Relaxed structures: ScGaO3

Films of ScGaO3 with (11-20) faces were cut to different thicknesses. Each has the bulk's composition, and bare surfaces. The in-plane lattice was held at the bulk's, and all atoms relaxed.

The (11-20) surface of ScGaO3 (R3c), 5.2 Å film, relaxed in PBEsol:
20
Lattice="7.517 0.0055 0 -0.4215 5.4447 0 0 0 17.6511" pbc="T T F"
O 0.48 4.802 6.65
O 6.333 2.326 6.759
O 2.818 1.088 7.006
Sc 0.677 1.3 7.219
Sc 4.704 1.218 7.7
Ga 6.722 3.875 7.658
Ga 2.048 4.751 7.793
O 3.868 4.585 8.137
O 6.57 0.261 8.24
O 1.259 3.045 8.422
O 1.469 0.322 9.229
O 6.359 2.984 9.411
O 4.079 1.863 9.515
Ga 2.259 2.029 9.858
Ga 6.932 1.152 9.993
Sc 4.493 3.941 9.951
Sc 0.466 4.022 10.432
O 2.607 3.81 10.645
O 6.122 5.048 10.893
O 0.69 2.079 11.001

The (11-20) surface of ScGaO3 (R3c), 7.7 Å film, relaxed in PBEsol:
30
Lattice="7.517 0.0055 0 -0.4215 5.4447 0 0 0 20.233" pbc="T T F"
O 6.328 2.259 6.717
O 3.013 0.651 6.782
O 0.111 4.859 6.776
Sc 4.827 1.09 7.543
Sc 0.524 1.332 7.515
Ga 1.894 4.6 7.529
Ga 6.262 3.91 7.561
O 4.457 4.447 7.861
O 1.598 2.947 8.383
O 6.615 0.71 8.709
O 1.755 0.172 9.101
O 4.312 1.954 9.3
O 6.517 3.503 9.447
Ga 2.533 1.681 9.95
Sc 4.562 4.041 9.904
Ga 6.292 1.684 10.283
Sc 0.803 4.038 10.329
O 2.759 3.5 10.786
O 0.553 1.951 10.933
O 5.514 0.175 11.132
O 2.856 0.707 11.524
O 5.356 2.95 11.85
O 0.699 4.444 12.372
Sc 1.068 1.088 12.69
Sc 4.283 1.334 12.718
Ga 2.503 3.908 12.672
Ga 5.652 4.603 12.704
O 6.772 0.654 13.451
O 2.569 2.256 13.516
O 3.869 4.862 13.457

The (11-20) surface of ScGaO3 (R3c), 10.3 Å film, relaxed in PBEsol:
40
Lattice="7.517 0.0055 0 -0.4215 5.4447 0 0 0 22.8149" pbc="T T F"
O 3.045 0.696 6.69
O 6.299 2.256 6.706
O 0.086 4.948 6.747
Ga 1.911 4.671 7.424
Sc 0.502 1.396 7.522
Ga 6.24 3.942 7.483
Sc 4.796 1.089 7.563
O 4.434 4.431 7.853
O 1.573 3.043 8.222
O 6.619 0.672 8.71
O 1.868 0.204 9.123
O 6.499 3.416 9.324
O 4.229 1.848 9.358
Sc 4.562 3.908 9.894
Sc 0.793 3.951 10.051
Ga 2.575 1.561 10.229
Ga 6.327 1.567 10.295
O 2.737 3.526 10.845
O 0.643 1.95 10.867
O 5.216 5.428 11.208
O 5.427 2.705 11.606
O 0.432 4.672 11.948
O 2.947 0.803 11.97
Ga 6.117 4.29 12.52
Ga 2.364 4.284 12.586
Sc 1.004 1.229 12.764
Sc 4.773 1.185 12.921
O 6.71 0.694 13.491
O 4.018 4.57 13.457
O 1.658 2.927 13.692
O 6.408 3.394 14.105
O 1.784 0.321 14.593
O 4.645 1.709 14.962
Ga 6.451 1.22 15.332
Sc 4.586 3.811 15.252
Sc 0.291 4.118 15.293
Ga 2.122 1.948 15.391
O 0.297 2.226 16.068
O 2.834 3.418 16.125
O 6.088 4.979 16.109
